Relaxed structures: Zn5STe4

Shear strain was applied to Zn5STe4 between [11-20] and [0001]. The strain is the decrease of the right angle between them, in hundredths of a radian. Indices refer to the conventional cell of the ordered crystal (R3m). On the cubic axes of the simpler crystal in which S and Te aren't told apart, [0001] is of the type <111> and [11-20] is of the type <110>. Only the atoms relaxed in the strained cells.

Zn5STe4 (R3m), relaxed in HSE06 (our DFT code):
{"group": "R3m", "cell": {"a": 4.254, "c": 51.981}, "sites": [["S", "3a", 0, 0, 0.0502], ["Te", "3a", 0, 0, 0.251], ["Te", "3a", 0, 0, 0.4463], ["Te", "3a", 0, 0, 0.6534], ["Te", "3a", 0, 0, 0.8486], ["Zn", "3a", 0, 0, 0.005], ["Zn", "3a", 0, 0, 0.2], ["Zn", "3a", 0, 0, 0.3952], ["Zn", "3a", 0, 0, 0.6024], ["Zn", "3a", 0, 0, 0.7976]]}

Zn5STe4 (R3m), +1.12% shear strain between [11-20] and [0001], relaxed in HSE06 (our DFT code):
10
Lattice="2.1269 0.0119 3.6839 2.1269 0.0119 -3.6839 -2.0299 17.3152 1.228" pbc="T T T"
Zn 2.143 3.23 -1.228
Te 2.162 5.886 -1.228
Zn 0.001 0.262 0
S 0.014 2.61 0
Zn 0.054 10.398 0
Te 0.077 13.049 0
Zn 2.16 6.82 1.228
Te 2.183 9.47 1.228
Zn 0.075 13.989 2.456
Te 0.1 16.638 2.456

Zn5STe4 (R3m), +1.12% shear strain between [11-20] and [0001], relaxed in PBEsol (our DFT code):
10
Lattice="2.0994 0.0118 3.6363 2.0994 0.0118 -3.6363 -2.0037 17.0931 1.2121" pbc="T T T"
Zn 2.114 3.179 -1.212
Te 2.134 5.807 -1.212
Zn 0.001 0.264 0
S 0.014 2.583 0
Zn 0.053 10.266 0
Te 0.076 12.88 0
Zn 2.132 6.732 1.212
Te 2.155 9.346 1.212
Zn 0.074 13.813 2.424
Te 0.099 16.425 2.424

Zn5STe4 (R3m), +1.12% shear strain between [11-20] and [0001], relaxed in r2SCAN (our DFT code):
10
Lattice="2.1157 0.0118 3.6645 2.1157 0.0118 -3.6645 -2.0192 17.2196 1.2215" pbc="T T T"
Zn 2.131 3.208 -1.222
Te 2.151 5.851 -1.222
Zn 0.001 0.263 0
S 0.014 2.596 0
Zn 0.054 10.342 0
Te 0.077 12.977 0
Zn 2.149 6.782 1.221
Te 2.172 9.417 1.222
Zn 0.075 13.914 2.443
Te 0.099 16.547 2.443

Zn5STe4 (R3m), +2.25% shear strain between [11-20] and [0001], relaxed in HSE06 (our DFT code):
10
Lattice="2.1269 0.0239 3.6839 2.1269 0.0239 -3.6839 -1.932 17.3032 1.228" pbc="T T T"
Zn 2.159 3.242 -1.229
Te 2.197 5.898 -1.228
Zn 0.002 0.262 0
S 0.028 2.61 0
Zn 0.109 10.398 0
Te 0.154 13.049 0
Zn 2.193 6.832 1.228
Te 2.24 9.482 1.228
Zn 0.15 13.989 2.456
Te 0.2 16.638 2.456

Zn5STe4 (R3m), +2.25% shear strain between [11-20] and [0001], relaxed in PBEsol (our DFT code):
10
Lattice="2.0994 0.0236 3.6363 2.0994 0.0236 -3.6363 -1.907 17.0813 1.2121" pbc="T T T"
Zn 2.129 3.191 -1.212
Te 2.17 5.818 -1.212
Zn 0.002 0.264 0
S 0.028 2.583 0
Zn 0.107 10.266 0
Te 0.153 12.88 0
Zn 2.165 6.744 1.212
Te 2.211 9.358 1.212
Zn 0.149 13.813 2.424
Te 0.198 16.425 2.424

Zn5STe4 (R3m), +2.25% shear strain between [11-20] and [0001], relaxed in r2SCAN (our DFT code):
10
Lattice="2.1157 0.0238 3.6645 2.1157 0.0238 -3.6645 -1.9218 17.2077 1.2215" pbc="T T T"
Zn 2.147 3.22 -1.222
Te 2.186 5.863 -1.222
Zn 0.002 0.263 0
S 0.027 2.596 0
Zn 0.108 10.342 0
Te 0.154 12.977 0
Zn 2.182 6.794 1.221
Te 2.228 9.429 1.222
Zn 0.15 13.914 2.443
Te 0.199 16.547 2.443

Zn5STe4 (R3m), +3.38% shear strain between [11-20] and [0001], relaxed in HSE06 (our DFT code):
10
Lattice="2.1269 0.0359 3.6839 2.1269 0.0359 -3.6839 -1.834 17.2912 1.228" pbc="T T T"
Zn 2.175 3.254 -1.229
Te 2.233 5.91 -1.228
Zn 0.004 0.262 0
S 0.041 2.61 0.001
Zn 0.163 10.398 0
Te 0.232 13.049 0
Zn 2.227 6.844 1.227
Te 2.296 9.494 1.228
Zn 0.226 13.989 2.456
Te 0.301 16.638 2.456

Zn5STe4 (R3m), +3.38% shear strain between [11-20] and [0001], relaxed in PBEsol (our DFT code):
10
Lattice="2.0994 0.0355 3.6363 2.0994 0.0355 -3.6363 -1.8104 17.0694 1.2121" pbc="T T T"
Zn 2.144 3.203 -1.212
Te 2.205 5.83 -1.212
Zn 0.003 0.264 0
S 0.042 2.583 0.001
Zn 0.161 10.266 0
Te 0.23 12.88 0
Zn 2.198 6.756 1.212
Te 2.267 9.37 1.212
Zn 0.223 13.813 2.424
Te 0.298 16.425 2.424

Zn5STe4 (R3m), +3.38% shear strain between [11-20] and [0001], relaxed in r2SCAN (our DFT code):
10
Lattice="2.1157 0.0357 3.6645 2.1157 0.0357 -3.6645 -1.8244 17.1957 1.2215" pbc="T T T"
Zn 2.163 3.232 -1.222
Te 2.222 5.875 -1.222
Zn 0.003 0.263 0
S 0.041 2.596 0.001
Zn 0.162 10.342 0
Te 0.231 12.977 0
Zn 2.216 6.806 1.221
Te 2.284 9.441 1.222
Zn 0.225 13.914 2.443
Te 0.299 16.547 2.443

Zn5STe4 (R3m), +3.38% shear strain between [11-20] and [0001], relaxed in LDA (CP2K):
10
Lattice="2.0848 0.0352 3.611 2.0848 0.0352 -3.611 -1.7978 16.9448 1.2037" pbc="T T T"
Zn 2.13 3.172 -1.202
Te 2.19 5.782 -1.203
Zn 0.003 0.266 -0.001
S 0.043 2.566 0.002
Zn 0.157 10.191 0
Te 0.23 12.788 -0.002
Zn 2.183 6.703 1.205
Te 2.249 9.3 1.204
Zn 0.223 13.717 2.405
Te 0.296 16.311 2.407
